Crystal record: TbCo8Si3 (C2/c)

The starting structure is that of GdNi8Si3 (C2/c), with Gd replaced by Tb, and Ni replaced by Co.

VASP relaxed the atoms and the lattice in PBE, with PBE PAW potentials (Si, Co, Tb_3), a 520 eV cutoff, Gaussian smearing of 0.1 eV and 5×5×4 k-points along the computed cell's own vectors. The spins are collinear and spin–orbit coupling is left out, so no moment has an orbital part. An atom's moment is the part within a sphere round it, so the atoms' moments needn't add up to the cell's. In a test, such moments on V to Ni lay typically 0.2 to 0.4 μB from measured ordered moments. In a test, a search of spin orders like the one below ended with antiparallel spins for three in four known antiferromagnets, and with parallel ones for seven in eight ferromagnets.

Computing times, on virtual CPUs of a shared Intel Xeon server
Method | k-points | Work | Runs | Total CPU time
PBE (VASP) | 5×5×4 | 1 cell of 24 atoms, relaxed | 4 | 7.8 h
A total includes any relaxation, mostly from another method's geometry, and further runs for band edges, spin states, other properties or references, whose cells and meshes can differ.

The 4f electrons of Tb are frozen in the core, as in Tb³⁺, so no computed moment includes theirs. By Hund's rules the free ion has 9 μB, from spin and orbit together, and a crystal's field can lower that. The PBE formation energy is against the pure elements, each relaxed by the same method, and has no fitted corrections. In a test on known compounds, such values lay typically 0.05 eV per atom from measured enthalpies, and over 0.18 in one case of ten. It doesn't show whether the crystal is stable against other compounds.

The crystal is monoclinic, C2/c (No. 15), with a = 6.263 Å, b = 13.635 Å, c = 7.397 Å, β = 112.8°. These and the sites are of the conventional cell, and the computed one has 24 atoms.

Element | Site | Position | Spin moment in PBE, without the 4f electrons of Tb (μB)
Si | 8f | 0.2379, 0.0411, 0.3285 | −0.02
Si | 4c | 1/4, 1/4, 0 | −0.04
Co | 8f | 0.0204, 0.1654, 0.4185 | 1.10
Co | 8f | 0.3493, 0.2121, 0.3350 | 0.98
Co | 8f | 0.3620, 0.0810, 0.0720 | 0.26
Co | 4e | 0, 0.1240, 3/4 | 0.88
Co | 4a | 0, 0, 0 | 0.79
Tb | 4e | 0, 0.3724, 1/4 | −0.11

Net spin moment of the 24-atom cell, without the 4f electrons of Tb: PBE gives 11.97 μB
Formation energy: PBE gives −0.432 eV/atom
Volume: PBE gives 12.13 Å³ per atom

In PBE the state given has parallel spins, and no gap or one of under 0.1 eV. Its spins started with sizes of 2.5 μB on Co. The crystal was first relaxed from a start with parallel spins, and two other patterns of signs were then tried at that geometry. The first state is the one given. The nearest other had parallel spins, with a net moment of 0.06 μB for this cell, and lay 21 meV per atom of Co above it. An order that wasn't tried may lie lower. The relaxation kept the symmetry of the atoms and their starting spins. Any distortions of under 0.02 Å were then averaged out.